Tetragonal La2CaAl from first principles

This crystal was derived from Sr2CaAl (P4mm) by replacing Sr by La.

The DFT code relaxed the cell in PBEsol, with the DFT code's soft PAW datasets, plane waves to 420 eV, Gaussian smearing of 0.1 eV. A copy was also relaxed with the hybrid HSE06.

Computing times, on virtual CPUs of a shared Intel Xeon server
Method | k-points | One run
PBEsol | 10×10×4 | 59 s on 1 CPU
r2SCAN | 10×10×4 | 1.9 min on 1 CPU
HSE06 | 8×8×3 | 2.9 min on 2 CPUs
One run is the wall time to compute the 4-atom cell from scratch, at fixed geometry with those k-points, plus any analysis of its bands, orbitals and charges, which differs between methods.

A machine-learned potential finds that this structure, once disturbed, distorts and gains at least 17 meV per atom. The plasma energy is the unscreened one, from the bands' slopes on the Fermi surface, which was sampled on a fine grid of its own, and not on the k-mesh. It is not the plasmon's energy, which is shifted by transitions between bands. Among metals that have been measured, Drude fits to optical data mostly come within 10% of such values for simple and noble metals. They are up to about 40% lower for transition metals and their compounds, and lower still for strongly correlated ones. The mean over directions is a root mean square. The product ρλ of resistivity and mean free path follows from the Fermi surface alone, which was sampled on a fine grid of its own, and not on the k-mesh. It assumes one mean free path λ for all electrons, and gives neither ρ nor λ by itself. The smaller it is, the less resistivity a thin film's or wire's surfaces add. As a guide to real films it is rough: among metals that have been measured, fits to resistivity against thickness match it for some, and are larger for most, at times tenfold. The mean over directions is a harmonic one, and can be far from the value in any one direction: here the values in the basal plane and along c differ by a factor of up to 1.6. HSE06 tends to make a metal's bands too wide and its moments too large, so a GGA is often nearer to measurement.

{"space_group": "P4mm (No. 99)", "abc_angstrom": [3.636, 3.636, 9.317], "angles": [90, 90, 90], "sites": [["Al", "1b", 0.5, 0.5, 0.8191], ["Ca", "1a", 0, 0, 0.6154], ["La", "1a", 0, 0, 0.0281], ["La", "1b", 0.5, 0.5, 0.3058]]}

At 0 K, PBEsol finds no imaginary vibration at the zone centre, though the machine-learned potential MACE-MPA-0 finds a vibration that is very soft or unstable.

Method | Formation energy (eV/atom) | Volume per atom (Å³) | Drude plasma energy (mean over directions), in eV | Resistivity times mean free path, ρλ (mean over directions), in 10⁻¹⁶ Ω m²
PBEsol | −0.100 | 30.80 | 3.24 | 17.1
HSE06 | −0.135 | 33.63 | n/a | n/a

It has no band gap in PBEsol, and the states at the Fermi level are mainly La d. It has none in HSE06 either. r2SCAN in a DFT program disagrees on the resistivity times mean free path, ρλ (mean over directions), giving 26.7 × 10⁻¹⁶ Ω m².